Relaxed structures from a DFT study of Ru on Ge's site in GeO2 (P3121)

They can include metastable forms and reference structures, such as a clean host or a free molecule. Learned potentials proposed many of the starting structures, and made any amorphous part.

A periodic cell (Ge53O108Ru, charge +2, atomic moments summing to 1.8 μB), relaxed in r2SCAN:
162
Lattice="7.4813 -4.3193 -11.3487 0 8.6387 -11.3487 7.4813 4.3193 11.3487" pbc="T T T"
O 8.047 2.636 -17.49
Ge 6.373 2.396 -16.976
O 5.75 3.959 -16.494
O 8.615 5.597 -15.649
O 3.689 5.655 -15.612
O 6.284 1.375 -15.52
Ge 9.695 4.3 -15.157
Ge 7.189 -0.062 -15.125
Ge 4.71 4.318 -15.107
O 8.685 2.911 -14.683
O 6.141 7.308 -14.653
O 11.116 7.233 -14.648
O 10.658 4.638 -13.716
O 5.713 4.689 -13.698
O 8.269 0.292 -13.598
Ge 8.84 2.036 -13.179
Ge 11.309 6.206 -13.22
Ge 6.358 6.263 -13.248
O 7.898 -2.457 -12.802
O 5.508 1.685 -12.723
O 3.007 6.023 -12.736
O 8.024 6.029 -12.743
Ge 8.718 -1.021 -12.244
O 7.939 2.73 -11.856
O 10.511 6.937 -11.827
O 5.532 6.972 -11.842
Ge 3.885 6.656 -11.359
Ge 11.34 2.406 -11.297
Ge 6.272 2.45 -11.33
Ge 8.834 6.73 -11.334
Ge 13.798 6.704 -11.338
O 8.236 -0.091 -10.874
O 5.641 4.02 -10.862
O 10.691 3.979 -10.86
O 8.204 8.301 -10.857
O 13.195 8.287 -10.858
O 3.261 8.296 -10.845
O 8.572 -2.978 -10.003
O 6.113 1.409 -9.908
O 11.151 1.362 -9.89
O 3.651 5.712 -9.897
O 8.649 5.678 -9.927
O 13.671 5.688 -9.895
Ge 7.183 0.086 -9.456
Ru 2.122 8.765 -9.508
Ge 4.687 4.358 -9.412
Ge 9.702 4.356 -9.438
Ge 7.212 8.662 -9.44
Ge 12.19 8.654 -9.449
O 6.225 -1.323 -9.029
O 8.675 3.007 -8.967
O 6.164 7.331 -8.955
O 3.647 3.027 -8.939
O 1.22 7.308 -8.91
O 11.187 7.304 -8.939
O 8.235 0.384 -8.078
O 13.25 9.025 -8.083
O 3.194 9.056 -8.053
O 5.733 4.71 -8.039
O 10.735 4.69 -8.046
O 8.225 9.009 -8.037
Ge 6.362 -2.352 -7.592
Ge 3.875 1.941 -7.563
Ge 8.879 1.945 -7.571
Ge 6.395 6.271 -7.56
Ge 1.403 6.183 -7.474
Ge 11.37 6.249 -7.535
O 8.05 -2.602 -7.122
O 5.55 1.703 -7.084
O 10.545 1.681 -7.07
O 3.089 6.013 -7.055
O 8.065 6.027 -7.076
O 13.037 5.983 -7.005
O 5.552 -1.671 -6.182
O 3.056 2.64 -6.161
O 8.058 2.614 -6.159
O 5.576 6.978 -6.158
O 10.511 -1.696 -6.124
O 13.029 2.611 -6.122
O 10.553 6.945 -6.134
Ge 3.884 -1.927 -5.665
Ge 8.819 -1.944 -5.672
Ge 1.402 2.356 -5.66
Ge 6.38 2.395 -5.685
Ge 11.344 2.373 -5.655
Ge 8.875 6.708 -5.659
Ge 3.922 6.71 -5.646
O 8.198 -0.379 -5.186
O 10.723 3.941 -5.162
O 5.773 3.982 -5.215
O 3.223 8.271 -5.213
O 8.236 8.271 -5.159
O 3.253 -0.365 -5.148
O 0.808 3.936 -5.098
O 1.184 1.319 -4.251
O 11.143 1.299 -4.263
O 6.163 1.35 -4.274
O 8.665 5.648 -4.263
O 3.714 5.667 -4.241
O 6.169 9.933 -4.245
Ge 12.143 -0.07 -3.798
Ge 2.213 -0.028 -3.765
Ge 7.185 0.003 -3.789
Ge 4.762 4.316 -3.814
Ge 9.689 4.305 -3.776
Ge 7.213 8.6 -3.76
O 3.713 2.959 -3.408
O 8.638 2.978 -3.295
O 13.547 3.019 -3.288
O 6.165 7.268 -3.286
O 11.16 7.294 -3.287
O 8.641 11.61 -3.277
O 13.147 0.314 -2.382
O 8.178 0.356 -2.374
O 5.706 4.651 -2.361
O 10.698 4.663 -2.368
O 3.159 0.392 -2.328
O 8.195 8.979 -2.34
Ge 3.853 1.965 -1.958
Ge 8.807 1.926 -1.888
Ge 13.662 1.91 -1.904
Ge 6.347 6.22 -1.874
Ge 11.312 6.235 -1.881
Ge 8.803 10.556 -1.869
O 10.472 1.681 -1.375
O 8.016 5.996 -1.375
O 5.504 10.298 -1.377
O 5.449 1.663 -1.32
O 2.974 5.966 -1.296
O 2.92 2.876 -0.731
O 7.985 2.635 -0.494
O 12.923 2.65 -0.496
O 5.513 6.94 -0.489
O 10.505 6.944 -0.479
O 8.002 11.273 -0.465
Ge 6.328 2.397 0.027
Ge 11.258 2.399 0.032
Ge 8.833 6.709 0.019
O 5.676 3.967 0.49
O 10.65 3.975 0.507
O 8.205 8.285 0.499
O 11.129 1.34 1.438
O 6.153 1.35 1.438
O 8.63 5.681 1.442
Ge 4.711 4.343 1.916
Ge 9.666 4.344 1.926
Ge 7.198 8.636 1.901
O 3.682 2.979 2.384
O 8.638 3.003 2.415
O 6.153 7.32 2.413
O 5.724 4.679 3.32
O 10.71 4.698 3.306
O 8.24 8.99 3.297
Ge 8.866 1.934 3.802
Ge 3.903 2.013 3.834
Ge 6.352 6.251 3.808
O 5.548 1.665 4.303
O 10.544 1.707 4.279
O 8.031 6.029 4.289
O 8.05 2.614 5.217
Ge 6.388 2.351 5.713
O 5.704 3.907 6.171

A periodic cell (Ge53O108Ru, charge +4), relaxed in r2SCAN:
162
Lattice="7.4813 -4.3193 -11.3487 0 8.6387 -11.3487 7.4813 4.3193 11.3487" pbc="T T T"
O 7.979 2.446 -17.499
Ge 6.278 2.407 -16.978
O 5.766 3.999 -16.499
O 8.623 5.618 -15.682
O 3.703 5.72 -15.635
O 6.261 1.358 -15.526
Ge 9.71 4.325 -15.198
Ge 7.242 -0.007 -15.13
Ge 4.706 4.376 -15.12
O 8.713 2.916 -14.727
O 6.175 7.36 -14.696
O 11.194 7.226 -14.643
O 10.689 4.635 -13.765
O 8.347 0.314 -13.657
O 5.703 4.755 -13.71
Ge 6.421 6.31 -13.308
Ge 8.896 2.088 -13.2
Ge 11.363 6.183 -13.225
O 5.556 1.717 -12.776
O 3.028 6.042 -12.801
O 8.066 6.038 -12.78
Ge 8.801 -0.991 -12.27
O 7.976 2.762 -11.886
O 5.565 7 -11.882
O 10.559 6.911 -11.836
Ge 6.306 2.467 -11.372
Ge 3.979 6.486 -11.429
Ge 8.877 6.722 -11.359
O 8.31 -0.077 -10.894
O 5.647 4.032 -10.897
O 10.722 3.967 -10.88
O 8.236 8.29 -10.885
O 3.214 8.193 -10.798
O 13.266 8.221 -10.832
O 6.151 1.422 -9.954
O 8.657 5.661 -9.964
O 8.767 -3.005 -9.937
O 11.145 1.315 -9.945
O 3.686 5.697 -9.903
O 13.761 5.634 -9.813
Ge 7.223 0.104 -9.495
Ge 9.703 4.334 -9.475
Ge 7.251 8.637 -9.462
Ge 12.222 8.63 -9.461
Ru 2.211 8.66 -9.456
Ge 4.72 4.313 -9.419
O 6.291 -1.339 -9.11
O 3.669 2.987 -8.984
O 8.686 2.976 -9.009
O 6.177 7.315 -8.992
O 11.201 7.292 -8.964
O 1.215 7.415 -8.992
O 8.238 0.385 -8.088
O 10.717 4.667 -8.07
O 13.277 9.032 -8.094
O 3.221 9.081 -8.1
O 5.739 4.689 -8.044
O 8.249 8.976 -8.047
Ge 6.356 -2.322 -7.635
Ge 3.905 1.91 -7.603
Ge 8.891 1.949 -7.586
Ge 11.329 6.231 -7.56
Ge 6.397 6.259 -7.589
O 8.051 -2.59 -7.159
O 5.566 1.721 -7.082
O 10.55 1.664 -7.068
O 8.05 6.008 -7.075
O 12.978 5.942 -6.984
O 5.569 10.269 -7.023
O 2.989 5.744 -6.839
Ge 1.314 5.302 -6.645
O 3.008 2.667 -6.259
O 5.549 -1.603 -6.242
O 13.036 2.603 -6.151
O 8.078 2.652 -6.188
O 5.504 6.997 -6.248
O 10.536 6.957 -6.164
O 10.508 -1.705 -6.125
Ge 3.887 -1.875 -5.701
Ge 8.796 -1.916 -5.702
Ge 1.414 2.228 -5.714
Ge 6.405 2.444 -5.703
Ge 11.352 2.372 -5.661
Ge 8.868 6.703 -5.669
Ge 3.92 6.66 -5.607
O 3.185 8.231 -5.28
O 3.22 -0.324 -5.158
O 8.209 -0.339 -5.232
O 10.754 3.949 -5.176
O 0.87 3.998 -5.25
O 5.782 4.029 -5.234
O 8.22 8.266 -5.181
O 11.192 1.306 -4.256
O 6.203 1.415 -4.276
O 8.68 5.65 -4.266
O 1.254 1.402 -4.186
O 6.188 9.926 -4.214
O 3.764 5.686 -4.149
Ge 12.194 -0.063 -3.801
Ge 7.225 0.061 -3.816
Ge 4.829 4.325 -3.783
Ge 9.721 4.316 -3.788
Ge 7.229 8.574 -3.759
Ge 2.246 -0.012 -3.722
O 13.755 2.938 -3.394
O 3.774 2.951 -3.429
O 8.691 2.975 -3.309
O 6.201 7.229 -3.286
O 11.185 7.328 -3.315
O 8.626 11.665 -3.24
O 13.25 0.305 -2.416
O 8.232 0.36 -2.402
O 10.748 4.684 -2.396
O 8.232 8.969 -2.355
O 3.198 0.405 -2.291
O 5.775 4.621 -2.327
Ge 3.931 1.979 -1.97
Ge 8.876 1.922 -1.906
Ge 13.768 1.895 -1.936
Ge 6.406 6.202 -1.858
Ge 11.349 6.259 -1.912
Ge 8.795 10.553 -1.877
O 10.539 1.66 -1.401
O 0.505 1.861 -1.41
O 8.076 5.987 -1.369
O 5.513 1.642 -1.322
O 3.015 5.971 -1.323
O 5.54 10.22 -1.332
O 3 2.898 -0.739
O 12.981 2.692 -0.591
O 8.06 2.622 -0.501
O 5.561 6.931 -0.485
O 10.557 6.968 -0.5
O 8.043 11.208 -0.418
Ge 6.406 2.383 0.017
Ge 11.335 2.397 -0.012
Ge 3.901 6.723 0.033
Ge 8.9 6.685 0.026
Ge 6.351 10.937 0.061
O 5.751 3.954 0.477
O 10.717 3.959 0.494
O 8.252 8.251 0.532
O 6.191 1.334 1.426
O 11.215 1.342 1.397
O 8.704 5.659 1.45
Ge 4.72 4.314 1.848
Ge 9.716 4.295 1.907
Ge 7.217 8.518 1.928
O 3.696 2.922 2.329
O 8.661 2.975 2.395
O 6.159 7.184 2.373
O 5.639 4.592 3.331
O 10.746 4.658 3.306
O 8.278 8.689 3.349
Ge 8.883 1.905 3.784
Ge 6.309 6.154 3.805
Ge 3.986 2.146 3.864
O 10.566 1.72 4.256
O 7.97 5.847 4.336
O 8.078 2.585 5.21
Ge 6.432 2.33 5.741
O 5.718 3.888 6.14

A periodic cell (Ge53O108Ru, charge -1, atomic moments summing to 1 μB), relaxed in r2SCAN:
162
Lattice="7.4813 -4.3193 -11.3487 0 8.6387 -11.3487 7.4813 4.3193 11.3487" pbc="T T T"
O 7.997 2.42 -17.254
Ge 6.282 2.344 -16.915
O 5.67 3.944 -16.521
O 3.692 5.704 -15.576
O 8.7 5.679 -15.563
Ge 7.177 0.012 -15.069
Ge 4.729 4.369 -15.091
Ge 9.755 4.351 -15.08
O 6.275 7.298 -14.683
O 11.189 7.335 -14.579
O 8.686 3.074 -14.517
O 5.853 4.678 -13.764
O 10.884 4.687 -13.758
O 8.226 0.404 -13.71
Ge 6.553 6.226 -13.308
Ge 8.861 1.951 -13.173
Ge 11.49 6.252 -13.217
O 3.171 6.028 -12.778
O 8.23 6.014 -12.808
O 5.548 1.71 -12.689
O 5.775 6.87 -11.867
O 8.032 2.625 -11.761
O 10.672 6.86 -11.77
Ge 4.058 6.878 -11.479
Ge 6.352 2.401 -11.273
Ge 8.974 6.677 -11.343
O 3.485 8.494 -11.165
O 8.358 8.252 -10.853
O 8.243 -0.481 -10.816
O 10.756 3.898 -10.81
O 5.674 3.965 -10.828
O 13.291 8.24 -10.788
O 8.695 5.606 -9.965
O 3.737 5.892 -9.992
O 8.72 -3.141 -9.874
O 6.188 1.296 -9.912
O 11.165 1.261 -9.902
O 13.617 5.549 -9.94
Ru 2.257 8.139 -9.631
Ge 7.219 -0.064 -9.456
Ge 4.648 4.456 -9.468
Ge 7.287 8.611 -9.49
Ge 9.721 4.279 -9.435
Ge 12.222 8.6 -9.428
O 8.66 2.963 -8.952
O 3.586 3.134 -8.967
O 6.241 7.279 -9.022
O 11.179 7.258 -8.96
O 6.145 -1.363 -8.942
O 0.752 7.302 -8.674
O 3.361 8.713 -8.153
O 8.187 0.338 -8.026
O 5.664 4.739 -8.049
O 10.688 4.664 -8.009
O 8.233 8.983 -8.045
O 13.11 9.002 -7.962
Ge 3.806 2.039 -7.589
Ge 6.327 6.295 -7.562
Ge 6.336 -2.408 -7.53
Ge 8.823 1.902 -7.549
Ge 11.331 6.233 -7.532
Ge 1.201 6.163 -7.438
O 5.478 1.795 -7.097
O 7.986 -2.666 -7.009
O 10.491 1.672 -7.035
O 2.924 5.937 -7.05
O 7.983 6.038 -7.023
O 12.987 5.975 -7
O 10.536 -1.851 -6.229
O 8.001 2.638 -6.169
O 12.991 2.592 -6.155
O 2.974 2.667 -6.164
O 5.457 6.99 -6.198
O 10.496 6.963 -6.156
O 5.508 -1.662 -6.149
Ge 8.881 -1.961 -5.667
Ge 3.839 -1.912 -5.663
Ge 1.307 2.402 -5.664
Ge 6.323 2.425 -5.685
Ge 3.784 6.709 -5.716
Ge 11.32 2.383 -5.65
Ge 8.826 6.75 -5.646
O 3.109 -0.373 -5.236
O 8.329 -0.352 -5.189
O 0.66 3.954 -5.15
O 5.712 3.989 -5.169
O 10.715 3.968 -5.174
O 3.157 8.272 -5.209
O 8.224 8.325 -5.143
O 6.178 1.308 -4.325
O 3.677 5.704 -4.257
O 6.141 10.001 -4.255
O 1.147 1.362 -4.243
O 11.157 1.35 -4.226
O 13.53 5.616 -4.158
O 8.676 5.691 -4.241
Ge 2.201 0.036 -3.776
Ge 7.273 0.027 -3.824
Ge 12.22 0.024 -3.757
Ge 4.699 4.36 -3.766
Ge 9.722 4.361 -3.768
Ge 7.23 8.723 -3.73
O 3.684 3.017 -3.275
O 8.682 3.028 -3.281
O 13.661 2.972 -3.219
O 6.21 7.372 -3.248
O 11.159 7.38 -3.219
O 8.652 11.697 -3.174
O 3.344 0.382 -2.49
O 8.245 0.402 -2.397
O 13.26 0.354 -2.371
O 5.746 4.721 -2.389
O 10.739 4.721 -2.371
O 8.258 9.077 -2.334
Ge 3.88 1.94 -1.875
Ge 8.886 1.959 -1.89
Ge 6.381 6.277 -1.878
Ge 11.369 6.279 -1.854
Ge 13.922 1.901 -1.836
Ge 8.954 10.612 -1.814
O 0.625 1.646 -1.361
O 5.583 1.743 -1.45
O 10.557 1.707 -1.406
O 3.052 5.996 -1.354
O 8.057 6.031 -1.394
O 5.698 10.395 -1.386
O 8.065 2.643 -0.485
O 3.06 2.674 -0.505
O 5.561 6.917 -0.452
O 13.065 2.574 -0.439
O 10.535 6.946 -0.446
O 8.192 11.226 -0.311
Ge 6.385 2.381 -0.016
Ge 11.384 2.351 0.016
Ge 8.86 6.7 0.029
Ge 1.453 2.245 0.119
Ge 3.898 6.643 0.055
Ge 6.471 11 0.096
O 5.745 3.924 0.531
O 10.748 3.914 0.519
O 8.222 8.251 0.554
O 6.24 1.288 1.359
O 11.159 1.256 1.38
O 8.662 5.613 1.402
Ge 4.693 4.212 1.924
Ge 9.721 4.301 1.902
Ge 7.183 8.559 1.956
O 3.642 2.879 2.354
O 8.684 2.976 2.405
O 6.129 7.21 2.379
O 5.693 4.597 3.332
O 10.728 4.762 3.272
O 8.144 8.858 3.404
Ge 3.792 1.702 3.682
Ge 8.816 1.923 3.818
Ge 6.313 6.175 3.801
O 5.488 1.618 4.236
O 10.485 1.678 4.314
O 7.987 5.959 4.307
O 7.943 2.612 5.183
Ge 6.252 2.364 5.632
O 5.661 3.948 6.14

A periodic cell (Ge53O108Ru, charge +1, atomic moments summing to 0.9 μB), relaxed in r2SCAN:
162
Lattice="7.4813 -4.3193 -11.3487 0 8.6387 -11.3487 7.4813 4.3193 11.3487" pbc="T T T"
O 7.987 2.558 -17.436
Ge 6.292 2.339 -16.963
O 5.707 3.928 -16.509
O 6.14 1.274 -15.57
O 3.675 5.648 -15.611
O 8.672 5.642 -15.604
Ge 7.217 -0.042 -15.107
Ge 4.703 4.316 -15.106
Ge 9.711 4.306 -15.121
O 6.196 7.297 -14.659
O 8.671 2.972 -14.637
O 11.177 7.287 -14.643
O 8.234 0.334 -13.714
O 5.742 4.676 -13.721
O 10.739 4.661 -13.733
Ge 6.415 6.236 -13.27
Ge 8.859 1.909 -13.238
Ge 11.365 6.232 -13.239
O 3.055 5.957 -12.789
O 8.075 5.994 -12.753
O 5.545 1.674 -12.741
O 5.578 6.938 -11.867
O 8.043 2.592 -11.828
O 10.556 6.926 -11.831
Ge 3.915 6.643 -11.423
Ge 6.368 2.361 -11.34
Ge 8.881 6.693 -11.342
O 3.139 8.223 -10.973
O 5.724 3.932 -10.854
O 10.717 3.95 -10.867
O 8.238 8.26 -10.864
O 8.271 -0.47 -10.819
O 13.249 8.245 -10.831
O 6.2 1.284 -9.95
O 11.158 1.325 -9.961
O 3.702 5.687 -9.951
O 8.669 5.636 -9.943
O 13.656 5.615 -9.928
O 8.82 -3.042 -9.832
Ge 4.718 4.311 -9.455
Ge 9.706 4.297 -9.459
Ge 7.233 8.631 -9.461
Ge 7.238 -0.045 -9.447
Ge 12.214 8.615 -9.443
Ru 2.325 8.422 -9.33
O 6.208 -1.387 -8.965
O 3.666 2.993 -8.965
O 8.667 2.964 -8.97
O 6.175 7.306 -8.976
O 11.171 7.282 -8.965
O 1.014 7.275 -8.864
O 5.713 4.685 -8.05
O 10.715 4.655 -8.055
O 3.436 9.008 -8.051
O 8.242 0.337 -8.047
O 8.227 8.99 -8.047
O 13.232 8.963 -8.04
Ge 3.864 1.923 -7.567
Ge 8.863 1.913 -7.564
Ge 6.37 6.246 -7.575
Ge 11.342 6.222 -7.564
Ge 6.377 -2.426 -7.549
Ge 1.279 6.109 -7.449
O 8.058 -2.663 -7.057
O 5.539 1.69 -7.084
O 10.536 1.672 -7.068
O 8.034 6.002 -7.073
O 13.013 5.976 -7.052
O 3.004 6.093 -7.13
O 5.56 -1.721 -6.153
O 3.035 2.623 -6.171
O 8.04 2.61 -6.165
O 5.521 6.947 -6.191
O 10.532 6.922 -6.159
O 10.536 -1.695 -6.142
O 13.025 2.6 -6.147
Ge 3.881 -1.948 -5.674
Ge 8.853 -1.94 -5.656
Ge 1.37 2.357 -5.667
Ge 6.365 2.38 -5.683
Ge 11.347 2.37 -5.662
Ge 3.861 6.702 -5.684
Ge 8.859 6.688 -5.667
O 3.244 -0.381 -5.188
O 8.233 -0.367 -5.187
O 0.736 3.93 -5.178
O 5.728 3.95 -5.202
O 10.72 3.941 -5.18
O 3.212 8.264 -5.203
O 8.221 8.257 -5.188
O 1.198 1.309 -4.255
O 6.173 1.328 -4.276
O 11.167 1.315 -4.257
O 3.656 5.62 -4.31
O 8.665 5.633 -4.266
O 6.185 9.958 -4.263
Ge 2.239 -0.029 -3.78
Ge 7.225 0.008 -3.783
Ge 12.214 -0.009 -3.764
Ge 4.719 4.306 -3.8
Ge 9.709 4.303 -3.777
Ge 7.213 8.611 -3.783
O 13.691 2.927 -3.26
O 3.683 2.971 -3.304
O 8.671 2.968 -3.29
O 6.164 7.284 -3.303
O 11.154 7.295 -3.276
O 8.665 11.612 -3.275
O 3.265 0.334 -2.385
O 8.237 0.35 -2.378
O 13.224 0.321 -2.353
O 5.718 4.67 -2.392
O 10.72 4.663 -2.374
O 8.217 8.97 -2.374
Ge 3.906 1.905 -1.917
Ge 8.876 1.916 -1.886
Ge 6.361 6.232 -1.896
Ge 11.353 6.227 -1.882
Ge 8.847 10.536 -1.89
Ge 13.867 1.88 -1.849
O 5.574 1.668 -1.414
O 10.547 1.672 -1.395
O 3.056 5.999 -1.414
O 8.033 5.987 -1.407
O 5.558 10.306 -1.398
O 0.569 1.583 -1.335
O 3.095 2.569 -0.489
O 8.055 2.608 -0.481
O 13.044 2.59 -0.461
O 5.547 6.932 -0.492
O 10.531 6.924 -0.481
O 8.059 11.196 -0.448
Ge 1.438 2.3 0.019
Ge 6.38 2.372 -0.006
Ge 11.363 2.364 0.01
Ge 3.868 6.706 -0.015
Ge 8.858 6.67 -0.004
Ge 6.366 10.989 0.012
O 5.737 3.941 0.471
O 10.729 3.933 0.494
O 8.224 8.238 0.497
O 6.17 1.31 1.394
O 11.174 1.305 1.412
O 8.665 5.624 1.405
Ge 4.732 4.327 1.864
Ge 9.714 4.296 1.892
Ge 7.174 8.563 1.872
O 3.675 2.997 2.366
O 8.673 2.966 2.386
O 6.142 7.241 2.382
O 5.715 4.645 3.297
O 10.722 4.673 3.293
O 8.184 8.9 3.303
Ge 8.877 1.913 3.788
Ge 3.941 2.047 3.814
Ge 6.352 6.208 3.806
O 5.593 1.736 4.285
O 10.551 1.672 4.271
O 8.028 5.977 4.284
O 8.083 2.617 5.204
Ge 6.417 2.4 5.711
O 5.752 3.957 6.182

A periodic cell (Ge53O108Ru, charge +3, atomic moments summing to 0.9 μB), relaxed in r2SCAN:
162
Lattice="7.4813 -4.3193 -11.3487 0 8.6387 -11.3487 7.4813 4.3193 11.3487" pbc="T T T"
O 7.967 2.469 -17.449
Ge 6.253 2.417 -16.983
O 5.717 4.002 -16.513
O 8.627 5.608 -15.657
O 3.685 5.726 -15.618
O 6.222 1.355 -15.54
Ge 9.718 4.322 -15.167
Ge 7.227 0.004 -15.132
Ge 4.691 4.38 -15.109
O 8.728 2.911 -14.696
O 6.174 7.33 -14.67
O 11.156 7.247 -14.648
O 8.344 0.305 -13.667
O 10.704 4.649 -13.741
O 5.729 4.717 -13.722
Ge 6.403 6.28 -13.273
Ge 8.903 2.058 -13.183
Ge 11.355 6.213 -13.225
O 5.55 1.7 -12.762
O 3.029 6.021 -12.772
O 8.063 6.025 -12.768
Ge 8.784 -1.028 -12.265
O 7.978 2.724 -11.868
O 5.562 6.971 -11.862
O 10.548 6.928 -11.831
Ge 6.308 2.438 -11.351
Ge 3.926 6.605 -11.393
Ge 8.868 6.716 -11.35
Ge 13.841 6.678 -11.311
O 8.27 -0.087 -10.918
O 5.689 4.015 -10.881
O 10.715 3.961 -10.877
O 8.232 8.284 -10.873
O 3.272 8.254 -10.842
O 13.239 8.264 -10.843
O 8.66 -3.108 -10.035
O 8.655 5.65 -9.957
O 11.18 1.348 -9.908
O 6.139 1.38 -9.943
O 3.685 5.706 -9.907
O 13.739 5.673 -9.852
Ge 7.213 0.059 -9.491
Ge 9.696 4.32 -9.471
Ru 2.182 8.623 -9.465
Ge 7.232 8.639 -9.461
Ge 12.2 8.637 -9.46
Ge 4.716 4.336 -9.443
O 6.273 -1.367 -9.084
O 3.69 2.981 -9.009
O 8.673 2.968 -9.002
O 6.177 7.307 -8.99
O 11.177 7.29 -8.978
O 1.151 7.435 -8.874
O 8.243 0.359 -8.098
O 10.706 4.664 -8.064
O 3.275 9.014 -8.096
O 13.226 9.016 -8.069
O 5.718 4.691 -8.042
O 8.23 8.993 -8.048
Ge 6.357 -2.357 -7.613
Ge 3.903 1.926 -7.613
Ge 8.884 1.925 -7.592
Ge 11.318 6.234 -7.571
Ge 6.386 6.256 -7.586
O 8.039 -2.62 -7.125
O 5.555 1.706 -7.075
O 10.55 1.673 -7.079
O 8.045 6.015 -7.073
O 12.978 5.964 -7.013
O 2.995 5.738 -6.795
Ge 1.305 5.354 -6.653
O 3.016 2.691 -6.266
O 5.541 -1.631 -6.225
O 8.072 2.613 -6.184
O 13.022 2.622 -6.157
O 10.531 6.949 -6.164
O 5.515 6.992 -6.231
O 10.505 -1.716 -6.146
Ge 3.875 -1.883 -5.697
Ge 8.81 -1.939 -5.688
Ge 1.414 2.268 -5.73
Ge 6.4 2.413 -5.692
Ge 11.337 2.387 -5.669
Ge 8.859 6.713 -5.668
Ge 3.929 6.672 -5.584
O 0.855 4.023 -5.254
O 8.214 -0.363 -5.209
O 3.222 -0.32 -5.176
O 5.806 4.01 -5.222
O 10.731 3.959 -5.178
O 3.199 8.239 -5.244
O 8.231 8.283 -5.181
O 11.17 1.323 -4.264
O 6.186 1.372 -4.278
O 8.67 5.661 -4.262
O 6.164 9.941 -4.255
O 1.236 1.409 -4.222
O 3.804 5.706 -4.115
Ge 12.166 -0.051 -3.811
Ge 2.233 0 -3.752
Ge 7.219 0.027 -3.801
Ge 4.849 4.324 -3.778
Ge 9.706 4.324 -3.783
Ge 7.22 8.614 -3.774
O 3.792 2.952 -3.442
O 13.705 2.979 -3.377
O 8.665 2.991 -3.302
O 6.205 7.258 -3.296
O 11.173 7.328 -3.302
O 8.634 11.668 -3.258
O 13.2 0.326 -2.412
O 8.222 0.364 -2.392
O 10.738 4.686 -2.393
O 8.209 9.004 -2.361
O 3.194 0.412 -2.328
O 5.802 4.635 -2.331
Ge 3.924 1.976 -1.98
Ge 8.854 1.931 -1.903
Ge 13.734 1.911 -1.938
Ge 6.41 6.227 -1.872
Ge 11.346 6.259 -1.901
Ge 8.816 10.575 -1.878
O 0.484 1.856 -1.467
O 10.525 1.689 -1.407
O 8.081 6.023 -1.378
O 5.545 10.291 -1.361
O 5.511 1.654 -1.341
O 3.024 5.954 -1.302
O 2.991 2.906 -0.765
O 12.973 2.677 -0.559
O 8.043 2.625 -0.493
O 5.565 6.95 -0.495
O 10.56 6.965 -0.485
O 8.047 11.253 -0.438
Ge 6.383 2.385 0.016
Ge 11.315 2.402 0
Ge 3.913 6.719 0.043
Ge 8.894 6.713 0.028
O 5.715 3.948 0.478
O 10.702 3.97 0.496
O 8.25 8.279 0.528
O 6.173 1.328 1.416
O 11.176 1.343 1.404
O 8.678 5.674 1.439
Ge 4.713 4.306 1.878
Ge 9.695 4.316 1.904
Ge 7.216 8.581 1.918
O 3.673 2.945 2.342
O 8.65 2.989 2.39
O 6.14 7.265 2.377
O 5.693 4.625 3.313
O 10.715 4.679 3.309
O 8.287 8.753 3.329
Ge 8.86 1.923 3.785
Ge 3.912 2.025 3.816
Ge 6.303 6.204 3.783
O 5.55 1.666 4.286
O 10.54 1.717 4.266
O 7.974 5.93 4.298
O 8.049 2.614 5.198
Ge 6.388 2.356 5.699
O 5.718 3.921 6.15

A periodic cell (Ge23O48Ru), relaxed in r2SCAN:
72
Lattice="-4.9875 -8.6387 0 -9.9751 0 0 0 0 -11.3487" pbc="T T T"
Ge -8.602 -6.246 -11.337
Ge -11.019 -1.956 -11.289
O -4.286 -4.64 -10.873
O -9.232 -4.69 -10.816
O -1.686 -0.385 -10.822
O -6.378 -0.391 -10.701
O -8.782 -7.333 -9.961
O -6.303 -3.01 -9.985
O -13.694 -7.141 -9.874
O -11.286 -3.046 -9.931
Ru -7.953 -0.194 -9.713
Ge -2.774 -0.034 -9.467
Ge -10.261 -4.389 -9.404
Ge -5.285 -4.337 -9.441
O -11.328 -5.718 -9.008
O -6.321 -5.678 -8.975
O -8.958 -1.55 -8.967
O -3.792 -1.392 -9.006
O -11.97 -8.406 -8.063
O -6.794 -8.298 -8.041
O -9.268 -4.064 -7.974
O -4.277 -3.975 -8.037
Ge -11.266 -6.853 -7.646
Ge -3.633 -2.405 -7.568
Ge -6.21 -6.714 -7.54
Ge -8.643 -2.487 -7.473
O -9.583 -7.044 -7.094
O -4.559 -6.965 -7.015
O -6.956 -2.699 -7.021
O -1.967 -2.637 -7.047
O -11.991 -6.063 -6.222
O -7.099 -6.013 -6.195
O -4.462 -1.676 -6.187
O -9.445 -1.752 -6.085
Ge -8.778 -6.277 -5.727
Ge -3.669 -6.252 -5.676
Ge -6.123 -1.926 -5.664
Ge -1.165 -1.927 -5.643
O -9.313 -4.685 -5.185
O -4.277 -4.666 -5.201
O -6.773 -0.36 -5.185
O -1.77 -0.334 -5.201
O -8.882 -7.317 -4.29
O -13.795 -7.28 -4.24
O -11.323 -2.956 -4.215
O -6.263 -2.938 -4.221
Ge -12.751 -8.614 -3.774
Ge -7.787 -8.604 -3.812
Ge -5.227 -4.285 -3.764
Ge -10.25 -4.275 -3.749
O -11.291 -5.611 -3.277
O -6.285 -5.604 -3.278
O -3.757 -1.357 -3.313
O -8.801 -1.296 -3.242
O -11.735 -8.254 -2.369
O -6.793 -8.238 -2.399
O -4.148 -3.971 -2.394
O -9.211 -3.912 -2.358
Ge -11.1 -6.682 -1.891
Ge -6.129 -6.691 -1.901
Ge -8.554 -2.356 -1.856
Ge -3.47 -2.411 -1.928
O -4.464 -6.975 -1.392
O -9.427 -6.915 -1.401
O -6.865 -2.593 -1.419
O -1.796 -2.608 -1.409
O -11.948 -5.991 -0.508
O -6.931 -6.002 -0.487
O -4.289 -1.752 -0.506
O -9.321 -1.649 -0.4
Ge -3.652 -6.194 -0.032
Ge -5.962 -1.971 -0.031
